Relaxed structures: AgIn2

Films of AgIn2 with (101) faces were cut to different thicknesses. Each has the bulk's composition, and bare surfaces. The in-plane lattice was held at the bulk's, and all atoms relaxed.

The (101) surface of AgIn2 (I4/mcm), 4.5 Å film, relaxed in PBE (VASP):
6
Lattice="5.7103 -0.0009 0 -1.4808 5.5149 0 0 0 16.0771" pbc="T T F"
In 3.476 3.504 6.409
Ag 0.615 3.756 6.93
In 0.764 0.8 7.406
In 3.675 0.174 8.671
Ag 2.344 2.733 9.148
In -0.517 2.985 9.668

The (101) surface of AgIn2 (I4/mcm), 11.2 Å film, relaxed in PBE (VASP):
15
Lattice="5.7103 -0.0009 0 -1.4808 5.5149 0 0 0 22.7684" pbc="T T F"
In 3.457 3.533 6.465
Ag 0.595 3.801 7.01
In 0.704 0.91 7.307
In 3.69 0.203 8.635
Ag 2.168 2.692 9.228
In -0.711 3.388 9.624
In 0.792 0.629 10.911
Ag 3.598 1.409 11.384
In 2.091 4.012 11.857
In -0.565 3.277 13.144
Ag 5.208 0.361 13.541
In 2.409 1.186 14.134
In 2.385 3.999 15.461
Ag -0.505 4.645 15.759
In -0.025 1.824 16.303
